Relaxed structures: Zr3Nb4N7

One point defect at a time was put into Zr3Nb4N7: Zr vacancy (site 1 of 3); Zr vacancy (site 2 of 3); Nb vacancy (site 1 of 4). The perfect cell has 42 atoms. Its lattice was held, and the atoms relaxed.

Zr3Nb4N7 (Cm), relaxed in r2SCAN:
{"group": "Cm", "cell": {"a": 10.531, "b": 3.166, "c": 9.589, "beta": 95.79}, "sites": [["N", "2a", 0.0041, 0, 0.9861], ["N", "2a", 0.0679, 0.5, 0.2844], ["N", "2a", 0.1425, 0, 0.5621], ["N", "2a", 0.2223, 0.5, 0.8654], ["N", "2a", 0.2792, 0, 0.1451], ["N", "2a", 0.3577, 0.5, 0.431], ["N", "2a", 0.4282, 0, 0.7208], ["Nb", "2a", 0.0863, 0, 0.7758], ["Nb", "2a", 0.2701, 0.5, 0.6521], ["Nb", "2a", 0.3646, 0, 0.9475], ["Nb", "2a", 0.4253, 0.5, 0.1995], ["Zr", "2a", 0.138, 0.5, 0.0674], ["Zr", "2a", 0.2163, 0, 0.3562], ["Zr", "2a", 0.4974, 0, 0.5067]]}

Zr3Nb4N7 (Cm), relaxed in PBEsol:
{"group": "Cm", "cell": {"a": 10.436, "b": 3.15, "c": 9.473, "beta": 95.84}, "sites": [["N", "2a", 0.0001, 0, 0.9895], ["N", "2a", 0.0674, 0.5, 0.2846], ["N", "2a", 0.1453, 0, 0.5681], ["N", "2a", 0.2197, 0.5, 0.8604], ["N", "2a", 0.2815, 0, 0.1428], ["N", "2a", 0.3594, 0.5, 0.4307], ["N", "2a", 0.4272, 0, 0.7218], ["Nb", "2a", 0.0796, 0, 0.7782], ["Nb", "2a", 0.2769, 0.5, 0.6496], ["Nb", "2a", 0.3614, 0, 0.9402], ["Nb", "2a", 0.426, 0.5, 0.2042], ["Zr", "2a", 0.0002, 0.5, 0.5052], ["Zr", "2a", 0.1389, 0.5, 0.0677], ["Zr", "2a", 0.2164, 0, 0.357]]}

A neutral Zr vacancy (site 1 of 3) in Zr3Nb4N7 (Cm), 42-atom cell, relaxed in r2SCAN:
41
Lattice="5.2656 4.7493 -0.0029 -5.2656 4.7493 0.0029 -0.9627 0 9.5405" pbc="T T T"
N -0.083 3.167 0.106
N 5.179 4.749 0.118
N -0.083 6.332 0.106
Nb 1.359 1.612 0.479
Nb 1.359 7.887 0.479
Nb 1.395 4.749 0.613
N -2.566 4.749 1.305
N 2.82 3.094 1.371
N 2.82 6.405 1.371
Nb -1.055 3.377 2.145
Nb 4.087 4.749 2.131
Nb -1.055 6.122 2.145
N 0.466 1.596 2.674
N 0.465 4.749 2.719
N 0.466 7.902 2.674
Nb 1.956 3.36 3.349
Nb 1.956 6.138 3.349
Nb -3.159 4.749 3.351
N -1.957 3.119 4.055
N -1.957 6.379 4.055
N 3.433 4.749 4.182
Zr -0.399 1.661 4.69
Zr -0.399 7.838 4.69
N 1.045 3.087 5.449
N -4.284 4.749 5.436
N 1.045 6.411 5.449
Zr -2.764 3.224 6.101
Zr 2.306 4.749 6.054
Zr -2.764 6.275 6.101
N -1.398 1.579 6.82
N -1.398 7.92 6.82
N -1.405 4.749 6.936
Nb 0.013 3.145 7.635
Nb -5.248 4.749 7.649
Nb 0.013 6.353 7.635
N -3.746 3.185 8.116
N 1.462 4.749 8.131
N -3.746 6.314 8.116
Zr -2.412 1.583 8.895
Zr -2.384 4.749 8.925
Zr -2.412 7.916 8.895

A neutral Zr vacancy (site 1 of 3) in Zr3Nb4N7 (Cm), 42-atom cell, relaxed in PBEsol:
41
Lattice="5.2182 4.7252 -0.0041 -5.2182 4.7252 0.0041 -0.9562 0 9.4245" pbc="T T T"
N 0.046 3.172 0.08
N 5.169 4.725 0.085
N 0.046 6.278 0.08
Nb 1.386 1.549 0.526
Nb 1.386 7.901 0.526
Nb 1.489 4.725 0.777
N 2.83 3.036 1.366
N -2.427 4.725 1.354
N 2.83 6.414 1.366
Nb 4.097 4.725 2.042
Nb -0.987 3.231 2.126
Nb -0.987 6.22 2.126
N 0.475 1.562 2.622
N 0.475 7.889 2.622
N 0.372 4.725 2.754
Nb 1.812 3.248 3.295
Nb -3.173 4.725 3.342
Nb 1.812 6.202 3.295
N -1.968 3.105 4.003
N 3.299 4.725 4.03
N -1.968 6.345 4.003
Zr -0.451 1.653 4.684
Zr -0.451 7.797 4.684
N 0.981 3.096 5.372
N -4.303 4.725 5.37
N 0.981 6.355 5.372
Zr -2.769 3.217 6.04
Zr 2.26 4.725 5.983
Zr -2.769 6.233 6.04
N -1.403 1.54 6.736
N -1.403 7.91 6.736
N -1.336 4.725 6.781
Nb 0.005 3.149 7.408
Nb 0.005 6.302 7.408
Nb -5.184 4.725 7.533
N -3.743 3.146 8.036
N -3.743 6.305 8.036
N 1.411 4.725 8.103
Zr -2.358 1.582 8.782
Zr -2.341 4.725 8.805
Zr -2.358 7.868 8.782

A neutral Zr vacancy (site 2 of 3) in Zr3Nb4N7 (Cm), 42-atom cell, relaxed in r2SCAN:
41
Lattice="5.2656 4.7493 -0.0029 -5.2656 4.7493 0.0029 -0.9627 0 9.5405" pbc="T T T"
N 0.085 3.136 0.055
N 5.154 4.749 0.097
N 0.085 6.363 0.055
Nb 1.412 1.431 0.549
Nb 1.412 8.067 0.549
Nb 1.564 4.749 0.887
N 2.8 3.044 1.288
N -2.336 4.749 1.25
N 2.8 6.455 1.288
Nb -1.105 3.142 2.108
Nb 4.061 4.749 2.089
Nb -1.105 6.356 2.108
N 0.433 1.557 2.655
N 0.426 4.749 2.731
N 0.433 7.941 2.655
Nb 2.018 3.214 3.349
Nb -3.228 4.749 3.281
Nb 2.018 6.285 3.349
N -1.927 3.168 4.128
N -1.927 6.331 4.128
N 3.266 4.749 4.187
Zr -0.562 1.515 4.733
Zr -0.562 7.984 4.733
Zr -0.369 4.749 4.866
N 0.913 3.088 5.408
N -4.319 4.749 5.433
N 0.913 6.41 5.408
Zr -2.923 3.09 6.136
Zr -2.923 6.409 6.136
N -1.492 4.749 6.744
N -1.325 1.655 6.886
N -1.325 7.844 6.886
Nb 0.051 3.333 7.483
Nb 0.051 6.165 7.483
Nb -5.284 4.749 7.628
N -3.789 3.175 8.179
N -3.789 6.324 8.179
N 1.433 4.749 8.305
Zr -2.363 1.545 8.829
Zr -2.183 4.749 8.834
Zr -2.363 7.954 8.829

A neutral Zr vacancy (site 2 of 3) in Zr3Nb4N7 (Cm), 42-atom cell, relaxed in PBEsol:
41
Lattice="5.2182 4.7252 -0.0041 -5.2182 4.7252 0.0041 -0.9562 0 9.4245" pbc="T T T"
N 0.066 3.083 0.026
N 0.066 6.367 0.026
N -5.144 4.725 0.067
Nb 1.329 4.725 0.684
Nb 1.466 1.533 0.763
Nb 1.466 7.918 0.763
N 2.817 3.191 1.312
N -2.271 4.725 1.318
N 2.817 6.259 1.312
Nb -0.999 3.102 2.014
Nb -0.999 6.349 2.014
Nb 4.184 4.725 2.053
N 0.436 1.619 2.693
N 0.427 4.725 2.689
N 0.436 7.832 2.693
Nb -3.371 4.725 3.195
Nb 1.963 3.208 3.325
Nb 1.963 6.242 3.325
N -1.946 3.179 3.999
N -1.946 6.271 3.999
N 3.226 4.725 4.075
Zr -0.568 1.505 4.721
Zr -0.568 7.945 4.721
Zr -0.393 4.725 4.773
N 0.903 3.095 5.348
N -4.25 4.725 5.336
N 0.903 6.355 5.348
Zr -2.882 3.069 6.066
Zr -2.882 6.382 6.066
N -1.459 4.725 6.7
N -1.34 1.618 6.771
N -1.34 7.832 6.771
Nb 0.061 3.283 7.413
Nb -5.271 4.725 7.38
Nb 0.061 6.167 7.413
N -3.827 3.148 8.12
N 1.458 4.725 8.126
N -3.827 6.303 8.12
Zr -2.343 1.549 8.721
Zr -2.287 4.725 8.744
Zr -2.343 7.901 8.721

A neutral Nb vacancy (site 1 of 4) in Zr3Nb4N7 (Cm), 42-atom cell, relaxed in r2SCAN:
41
Lattice="5.2656 4.7493 -0.0029 -5.2656 4.7493 0.0029 -0.9627 0 9.5405" pbc="T T T"
N 5.217 4.749 0.044
N 0.087 3.161 0.057
N 0.087 6.338 0.057
Nb 1.375 1.479 0.645
Nb 1.375 8.02 0.645
Nb 1.565 4.749 0.86
N -2.323 4.749 1.338
N 2.854 3.137 1.368
N 2.854 6.362 1.368
Nb -1.026 3.013 2.078
Nb -1.026 6.486 2.078
N 0.532 1.625 2.679
N 0.365 4.749 2.695
N 0.532 7.873 2.679
Nb -3.382 4.749 3.231
Nb 1.978 3.275 3.334
Nb 1.978 6.223 3.334
N -1.983 3.175 4.065
N 3.342 4.749 4.117
N -1.983 6.323 4.065
Zr -0.495 1.568 4.67
Zr -0.495 7.931 4.67
Zr -0.488 4.749 4.803
N 0.967 3.148 5.319
N 0.967 6.351 5.319
N -4.324 4.749 5.394
Zr -2.951 3.147 6.182
Zr 2.313 4.749 6.183
Zr -2.951 6.351 6.182
N -1.433 1.574 6.828
N -1.476 4.749 6.81
N -1.433 7.924 6.828
Nb 0.05 3.175 7.42
Nb 0.05 6.324 7.42
Nb -5.224 4.749 7.592
N -3.795 3.161 8.248
N -3.795 6.338 8.248
N 1.394 4.749 8.313
Zr -2.362 1.552 8.931
Zr -2.278 4.749 8.898
Zr -2.362 7.946 8.931

A neutral Nb vacancy (site 1 of 4) in Zr3Nb4N7 (Cm), 42-atom cell, relaxed in PBEsol:
41
Lattice="5.2182 4.7252 -0.0041 -5.2182 4.7252 0.0041 -0.9562 0 9.4245" pbc="T T T"
N 0.084 3.153 0.042
N -5.213 4.725 0.015
N 0.084 6.298 0.042
Nb 1.378 1.512 0.674
Nb 1.378 7.938 0.674
Nb 1.52 4.725 0.8
N -2.319 4.725 1.347
N 2.837 3.153 1.369
N 2.837 6.297 1.369
Nb -0.99 3.011 2.036
Nb -0.99 6.44 2.036
N 0.495 1.589 2.641
N 0.495 7.861 2.641
N 0.395 4.725 2.653
Nb -3.377 4.725 3.225
Nb 1.945 3.214 3.301
Nb 1.945 6.236 3.301
N -1.967 3.154 4.003
N 3.291 4.725 4.046
N -1.967 6.296 4.003
Zr -0.487 1.556 4.62
Zr -0.487 7.894 4.62
Zr -0.491 4.725 4.702
N 0.95 3.143 5.306
N -4.272 4.725 5.325
N 0.95 6.307 5.306
Zr -2.889 3.144 6.096
Zr 2.318 4.725 6.097
Zr -2.889 6.306 6.096
N -1.411 1.557 6.747
N -1.424 4.725 6.734
N -1.411 7.893 6.747
Nb 0.018 3.14 7.355
Nb 0.018 6.31 7.355
Nb -5.174 4.725 7.452
N -3.787 3.145 8.139
N -3.787 6.305 8.139
N 1.377 4.725 8.175
Zr -2.354 1.554 8.837
Zr -2.299 4.725 8.788
Zr -2.354 7.896 8.837
